Relaxed structures: InAl3P3As

In InAl3P3As, one P atom in 12 (site 3 of 3) was replaced by C or Ge. All runs used one cell of 32 atoms, in which the atoms and the lattice relaxed.

C substituting for P (site 3 of 3) in InAl3P3As (Pmm2), 1 in 12, relaxed in r2SCAN (our DFT code):
{"group": "Fmm2", "cell": {"a": 7.816, "b": 15.777, "c": 22.418}, "sites": [["Al", "8b", 0.25, 0.25, 0.2465], ["Al", "8c", 0, 0.1062, 0.638], ["Al", "8c", 0, 0.123, 0.3714], ["Al", "8c", 0, 0.1251, 0.1296], ["Al", "8c", 0, 0.1261, 0.873], ["Al", "8d", 0.2151, 0, 0.7371], ["As", "16e", 0.2474, 0.1218, 0.8069], ["C", "4a", 0, 0, 0.6874], ["In", "8b", 0.25, 0.25, 0.0046], ["In", "8d", 0.2482, 0, 0.0027], ["P", "4a", 0, 0, 0.1892], ["P", "4a", 0, 0, 0.4314], ["P", "4a", 0, 0, 0.9306], ["P", "8c", 0, 0.2453, 0.6864], ["P", "8c", 0, 0.2487, 0.4313], ["P", "16e", 0.2444, 0.1234, 0.5731]]}

C substituting for P (site 3 of 3) in InAl3P3As (Pmm2), 1 in 12, relaxed in PBEsol (our DFT code):
{"group": "Fmm2", "cell": {"a": 7.796, "b": 15.754, "c": 22.345}, "sites": [["Al", "8b", 0.25, 0.25, 0.2536], ["Al", "8c", 0, 0.1062, 0.8621], ["Al", "8c", 0, 0.123, 0.1282], ["Al", "8c", 0, 0.125, 0.3704], ["Al", "8c", 0, 0.1262, 0.6268], ["Al", "8d", 0.2149, 0, 0.7632], ["As", "16e", 0.2476, 0.1215, 0.6932], ["C", "4a", 0, 0, 0.8129], ["In", "8b", 0.25, 0.25, 0.4953], ["In", "8d", 0.2479, 0, 0.4971], ["P", "4a", 0, 0, 0.0681], ["P", "4a", 0, 0, 0.3105], ["P", "4a", 0, 0, 0.5692], ["P", "8c", 0, 0.2451, 0.8141], ["P", "8c", 0, 0.2487, 0.0683], ["P", "16e", 0.244, 0.1235, 0.927]]}

C substituting for P (site 3 of 3) in InAl3P3As (Pmm2), 1 in 12, relaxed in LDA (CP2K):
{"group": "Fmm2", "cell": {"a": 7.739, "b": 15.632, "c": 22.188}, "sites": [["Al", "8b", 0.25, 0.25, 0.2535], ["Al", "8c", 0, 0.106, 0.862], ["Al", "8c", 0, 0.1229, 0.1283], ["Al", "8c", 0, 0.1252, 0.3705], ["Al", "8c", 0, 0.1262, 0.6269], ["Al", "8d", 0.2149, 0, 0.7632], ["As", "16e", 0.2475, 0.1214, 0.6932], ["C", "4a", 0, 0, 0.8128], ["In", "8b", 0.25, 0.25, 0.4954], ["In", "8d", 0.2479, 0, 0.4971], ["P", "4a", 0, 0, 0.0682], ["P", "4a", 0, 0, 0.3108], ["P", "4a", 0, 0, 0.5693], ["P", "8c", 0, 0.2451, 0.8139], ["P", "8c", 0, 0.2486, 0.0685], ["P", "16e", 0.2439, 0.1236, 0.9268]]}

Ge substituting for P (site 3 of 3) in InAl3P3As (Pmm2), 1 in 12, relaxed in r2SCAN (our DFT code):
{"group": "Fmm2", "cell": {"a": 7.93, "b": 16.004, "c": 22.745}, "sites": [["Al", "8b", 0.25, 0.25, 0.2535], ["Al", "8c", 0, 0.1245, 0.3717], ["Al", "8c", 0, 0.1249, 0.6261], ["Al", "8c", 0, 0.1257, 0.1252], ["Al", "8c", 0, 0.1287, 0.8725], ["Al", "8d", 0.2462, 0, 0.2503], ["As", "16e", 0.2487, 0.1259, 0.1892], ["Ge", "4a", 0, 0, 0.8147], ["In", "8b", 0.25, 0.25, 0.4995], ["In", "8d", 0.2498, 0, 0.9982], ["P", "4a", 0, 0, 0.0684], ["P", "4a", 0, 0, 0.3127], ["P", "4a", 0, 0, 0.5684], ["P", "8c", 0, 0.2477, 0.3126], ["P", "8c", 0, 0.2497, 0.5687], ["P", "16e", 0.2487, 0.1261, 0.4307]]}

Ge substituting for P (site 3 of 3) in InAl3P3As (Pmm2), 1 in 12, relaxed in PBEsol (our DFT code):
{"group": "Fmm2", "cell": {"a": 7.909, "b": 15.979, "c": 22.686}, "sites": [["Al", "8b", 0.25, 0.25, 0.2537], ["Al", "8c", 0, 0.1243, 0.3718], ["Al", "8c", 0, 0.1249, 0.6258], ["Al", "8c", 0, 0.1258, 0.1249], ["Al", "8c", 0, 0.1288, 0.8727], ["Al", "8d", 0.2461, 0, 0.2504], ["As", "16e", 0.2485, 0.126, 0.1892], ["Ge", "4a", 0, 0, 0.8148], ["In", "8b", 0.25, 0.25, 0.4994], ["In", "8d", 0.2497, 0, 0.998], ["P", "4a", 0, 0, 0.0681], ["P", "4a", 0, 0, 0.3128], ["P", "4a", 0, 0, 0.568], ["P", "8c", 0, 0.2476, 0.3129], ["P", "8c", 0, 0.2496, 0.5683], ["P", "16e", 0.2488, 0.1261, 0.4309]]}

Ge substituting for P (site 3 of 3) in InAl3P3As (Pmm2), 1 in 12, relaxed in LDA (CP2K):
{"group": "Fmm2", "cell": {"a": 7.856, "b": 15.857, "c": 22.511}, "sites": [["Al", "8b", 0.25, 0.25, 0.2536], ["Al", "8c", 0, 0.1244, 0.3718], ["Al", "8c", 0, 0.1249, 0.6259], ["Al", "8c", 0, 0.1258, 0.125], ["Al", "8c", 0, 0.1284, 0.8724], ["Al", "8d", 0.2467, 0, 0.2507], ["As", "16e", 0.2485, 0.1258, 0.1893], ["Ge", "4a", 0, 0, 0.8147], ["In", "8b", 0.25, 0.25, 0.4994], ["In", "8d", 0.2498, 0, 0.998], ["P", "4a", 0, 0, 0.0682], ["P", "4a", 0, 0, 0.3128], ["P", "4a", 0, 0, 0.5681], ["P", "8c", 0, 0.2478, 0.3129], ["P", "8c", 0, 0.2496, 0.5685], ["P", "16e", 0.249, 0.1261, 0.4307]]}
